Relaxed structures: BiAs5Se6Te3

In BiAs5Se6Te3, every Bi atom was replaced by Ga or In. Each began in the structure of BiAs5Se6Te3, and the atoms and the lattice relaxed within its symmetry.

BiAs5Se6Te3 (P3m1), relaxed in rev-vdW-DF2 (VASP):
{"group": "P3m1", "cell": {"a": 3.971, "c": 28.0}, "sites": [["As", "1a", 0, 0, 0.4082], ["As", "1a", 0, 0, 0.5962], ["As", "1b", "1/3", "2/3", 0.2718], ["As", "1c", "2/3", "1/3", 0.7326], ["As", "1c", "2/3", "1/3", 0.9203], ["Bi", "1b", "1/3", "2/3", 0.0696], ["Se", "1a", 0, 0, 0.2214], ["Se", "1a", 0, 0, 0.783], ["Se", "1b", "1/3", "2/3", 0.4585], ["Se", "1b", "1/3", "2/3", 0.8709], ["Se", "1c", "2/3", "1/3", 0.1302], ["Se", "1c", "2/3", "1/3", 0.5459], ["Te", "1a", 0, 0, 0.9875], ["Te", "1b", "1/3", "2/3", 0.6643], ["Te", "1c", "2/3", "1/3", 0.3397]]}

BiAs5Se6Te3 (P3m1), relaxed in r2SCAN+D3(BJ) (VASP):
{"group": "P3m1", "cell": {"a": 3.926, "c": 28.516}, "sites": [["As", "1a", 0, 0, 0.4063], ["As", "1a", 0, 0, 0.5978], ["As", "1b", "1/3", "2/3", 0.2735], ["As", "1c", "2/3", "1/3", 0.7307], ["As", "1c", "2/3", "1/3", 0.9222], ["Bi", "1b", "1/3", "2/3", 0.0681], ["Se", "1a", 0, 0, 0.2246], ["Se", "1a", 0, 0, 0.7796], ["Se", "1b", "1/3", "2/3", 0.4551], ["Se", "1b", "1/3", "2/3", 0.8745], ["Se", "1c", "2/3", "1/3", 0.1269], ["Se", "1c", "2/3", "1/3", 0.549], ["Te", "1a", 0, 0, 0.9878], ["Te", "1b", "1/3", "2/3", 0.6642], ["Te", "1c", "2/3", "1/3", 0.3397]]}

GaAs5Se6Te3 (P3m1), relaxed in rev-vdW-DF2 (VASP):
{"group": "P3m1", "cell": {"a": 3.904, "c": 27.714}, "sites": [["As", "1a", 0, 0, 0.4033], ["As", "1a", 0, 0, 0.5981], ["As", "1b", "1/3", "2/3", 0.2634], ["As", "1c", "2/3", "1/3", 0.7378], ["As", "1c", "2/3", "1/3", 0.9305], ["Ga", "1b", "1/3", "2/3", 0.0699], ["Se", "1a", 0, 0, 0.2119], ["Se", "1a", 0, 0, 0.7899], ["Se", "1b", "1/3", "2/3", 0.4554], ["Se", "1b", "1/3", "2/3", 0.8788], ["Se", "1c", "2/3", "1/3", 0.114], ["Se", "1c", "2/3", "1/3", 0.5462], ["Te", "1a", 0, 0, 0.9994], ["Te", "1b", "1/3", "2/3", 0.6679], ["Te", "1c", "2/3", "1/3", 0.3337]]}
